Relaxed structures: LiAgC2

In LiAgC2, every C atom was replaced by Si or Ge. Each began in the structure of LiAgC2, and the atoms and the lattice relaxed within its symmetry.

LiAgC2 (P-6m2), relaxed in PBEsol (VASP):
{"group": "P-6m2", "cell": {"a": 3.753, "c": 5.269}, "sites": [["Ag", "1d", "1/3", "2/3", 0.5], ["C", "2h", "1/3", "2/3", 0.1184], ["Li", "1a", 0, 0, 0]]}

LiAgC2 (P-6m2), relaxed in PBEsol+D3(BJ) (GPAW):
{"group": "P-6m2", "cell": {"a": 3.666, "c": 5.25}, "sites": [["Ag", "1d", "1/3", "2/3", 0.5], ["C", "2h", "1/3", "2/3", 0.1185], ["Li", "1a", 0, 0, 0]]}

LiAgC2 (P-6m2), relaxed in optPBE-vdW (VASP):
{"group": "P-6m2", "cell": {"a": 3.802, "c": 5.361}, "sites": [["Ag", "1d", "1/3", "2/3", 0.5], ["C", "2h", "1/3", "2/3", 0.1163], ["Li", "1a", 0, 0, 0]]}

LiAgC2 (P-6m2), relaxed in WC (Quantum ESPRESSO):
{"group": "P-6m2", "cell": {"a": 3.737, "c": 5.28}, "sites": [["Ag", "1d", "1/3", "2/3", 0.5], ["C", "2h", "1/3", "2/3", 0.1183], ["Li", "1a", 0, 0, 0]]}

LiAgC2 (P-6m2), relaxed in HSE12 (VASP):
{"group": "P-6m2", "cell": {"a": 3.823, "c": 5.332}, "sites": [["Ag", "1d", "1/3", "2/3", 0.5], ["C", "2h", "1/3", "2/3", 0.1157], ["Li", "1a", 0, 0, 0]]}

LiAgSi2 (P-6m2), unstable to distortion according to a learned potential, relaxed in optPBE-vdW (VASP):
{"group": "P-6m2", "cell": {"a": 4.586, "c": 6.927}, "sites": [["Ag", "1d", "1/3", "2/3", 0.5], ["Li", "1a", 0, 0, 0], ["Si", "2h", "1/3", "2/3", 0.1508]]}

LiAgSi2 (P-6m2), unstable to distortion according to a learned potential, relaxed in r2SCAN (GPAW):
{"group": "P-6m2", "cell": {"a": 4.631, "c": 6.855}, "sites": [["Ag", "1d", "1/3", "2/3", 0.5], ["Li", "1a", 0, 0, 0], ["Si", "2h", "1/3", "2/3", 0.1511]]}

LiAgGe2 (P-6m2), unstable to distortion according to a learned potential, relaxed in optPBE-vdW (VASP):
{"group": "P-6m2", "cell": {"a": 4.672, "c": 7.147}, "sites": [["Ag", "1d", "1/3", "2/3", 0.5], ["Ge", "2h", "1/3", "2/3", 0.153], ["Li", "1a", 0, 0, 0]]}

LiAgGe2 (P-6m2), unstable to distortion according to a learned potential, relaxed in WC (Quantum ESPRESSO):
{"group": "P-6m2", "cell": {"a": 4.567, "c": 6.998}, "sites": [["Ag", "1d", "1/3", "2/3", 0.5], ["Ge", "2h", "1/3", "2/3", 0.155], ["Li", "1a", 0, 0, 0]]}

LiAgGe2 (P-6m2), unstable to distortion according to a learned potential, relaxed in r2SCAN (GPAW):
{"group": "P-6m2", "cell": {"a": 4.712, "c": 7.033}, "sites": [["Ag", "1d", "1/3", "2/3", 0.5], ["Ge", "2h", "1/3", "2/3", 0.1533], ["Li", "1a", 0, 0, 0]]}

LiAgGe2 (P-6m2), unstable to distortion according to a learned potential, relaxed in HSE12 (VASP):
{"group": "P-6m2", "cell": {"a": 4.754, "c": 7.078}, "sites": [["Ag", "1d", "1/3", "2/3", 0.5], ["Ge", "2h", "1/3", "2/3", 0.1516], ["Li", "1a", 0, 0, 0]]}
